Crystal record: TaWMo4P6 (Pmm2)

The starting structure is that of MoP (P-6m2), with 1/6 of the Mo replaced by W and 1/6 of the Mo replaced by Ta in one ordered arrangement.

VASP relaxed the cell in PBEsol, with PBE PAW potentials (P, Mo_sv, Ta_pv, W_sv), a 450 eV cutoff, Gaussian smearing of 0.1 eV. A copy was also relaxed with the machine-learned potential PET-MAD-S 1.6.

Computing times, on virtual CPUs of a shared server
Method | k-points | One run
PBEsol (VASP) | 9×3×5 | 4.2 min on 1 CPU
LAK (VASP) | 9×3×5 | 6 min on 2 CPUs
PET-MAD-S 1.6 | n/a | under 1 s on 1 CPU
One run is the wall time to compute the 12-atom cell from scratch, at fixed geometry with those k-points, plus any analysis of its bands, orbitals and charges, which differs between methods.

The density of states is a broadened average over interpolated bands, and can be 20% or more from the value at the Fermi level itself. The formation energy's elemental references include orthorhombic P.

Property | PBEsol | PET-MAD-S 1.6
Formation energy (eV/atom) | −0.745 | −0.685
Volume per atom (Å³) | 14.38 | 14.67
Bulk modulus (GPa) | n/a | 197
Density of states within 0.4 eV of E_F (states/eV per atom) | 0.40 | n/a

It has no band gap in PBEsol, and the states at the Fermi level are mainly Mo d.

At 0 K, PET-MAD-S 1.6 finds no imaginary vibration in a supercell of 24 atoms.

The crystal is orthorhombic, Pmm2 (No. 25), with a = 3.216 Å, b = 9.613 Å, c = 5.580 Å. Its sites are P 2g (0, 0.171, 0.331), 1b (0, 1/2, 0.333), 2h (1/2, 0.169, 0.836), 1d (1/2, 1/2, 0.833); Mo 2g (0, 0.336, 0.999), 2h (1/2, 0.336, 0.501); Ta 1c (1/2, 0, 0.501); W 1a (0, 0, 0.000).